Relaxed structures: GeBi4Te7

One point defect at a time was put into GeBi4Te7: Bi vacancy (site 2 of 2); Ge-on-Bi antisite (site 2 of 2). The perfect cell has 36 atoms. Its lattice was held, and the atoms relaxed.

A neutral Ge-on-Bi antisite (site 2 of 2) in GeBi4Te7 (P-3m1), 36-atom cell, relaxed in rev-vdW-DF2 (VASP):
{"group": "P31m", "cell": {"a": 7.603, "c": 23.985}, "sites": [["Bi", "1a", 0, 0, 0.1588], ["Bi", "2b", "1/3", "2/3", 0.1578], ["Bi", "2b", "1/3", "2/3", 0.4139], ["Bi", "3c", 0, 0.6631, 0.583], ["Bi", "3c", 0, 0.6662, 0.8431], ["Ge", "1a", 0, 0, 0.4112], ["Ge", "3c", 0, 0.3329, 0.0006], ["Te", "1a", 0, 0, 0.6563], ["Te", "1a", 0, 0, 0.9313], ["Te", "2b", "1/3", "2/3", 0.6577], ["Te", "2b", "1/3", "2/3", 0.9313], ["Te", "3c", 0, 0.3278, 0.4981], ["Te", "3c", 0, 0.333, 0.7697], ["Te", "3c", 0, 0.3358, 0.2316], ["Te", "3c", 0, 0.6673, 0.0698], ["Te", "3c", 0, 0.6856, 0.3444]]}
